Computed properties of La2Pt2CuAuZn4 (P-4m2)

This crystal was modelled from LaPtAuGa2 (P4/nmm) by replacing Ga by Zn, then making a 1 + 1 superlattice of Au and Cu (100) planes (on the ordered crystal's own axes).

VASP relaxed the cell in r2SCAN, with PBE PAW potentials (Cu, Zn, La, Pt, Au), a 500 eV cutoff, Gaussian smearing of 0.1 eV. A copy was also relaxed with PBEsol (VASP) and the machine-learned potential PET-OMAD-S.

Computing times, on virtual CPUs of a shared AMD EPYC server
Method | k-points | One run
r2SCAN (VASP) | 7×7×3 | not given
r2SCAN (GPAW) | 7×7×3 | 36 min on 8 CPUs
PBEsol (VASP) | 7×7×3 | not given
mBEEF (VASP) | 7×7×3 | not given
PET-OMAD-S | n/a | under 1 s on 1 CPU
One run is the wall time to compute the 10-atom cell from scratch, at fixed geometry with those k-points, plus any analysis of its bands, orbitals and charges, which differs between methods.

The density of states is a broadened average over interpolated bands, and can be 20% or more from the value at the Fermi level itself. The k-mesh alone can make changes of about 3% in the density of states, so its trend here is hardly resolved.

Property | r2SCAN | PBEsol | PET-OMAD-S
Formation energy (eV/atom) | −0.680 | −0.586 | −0.585
Volume per atom (Å³) | 19.42 | 18.88 | 18.84
Bulk modulus (GPa) | n/a | n/a | 94
Density of states within 0.4 eV of E_F (states/eV per atom) | 0.53 | 0.53 | n/a

It has no band gap in r2SCAN.

At 0 K, PET-OMAD-S finds no imaginary vibration in a supercell of 40 atoms.

The crystal is tetragonal, P-4m2 (No. 115), with a = 4.168 Å, c = 11.180 Å. Its sites are Zn 1d (0, 0, 1/2), 1c (1/2, 1/2, 1/2), 2g (1/2, 0, 0.1303); La 2g (0, 1/2, 0.2565); Pt 2g (1/2, 0, 0.3601); Cu 1a (0, 0, 0); Au 1b (1/2, 1/2, 0).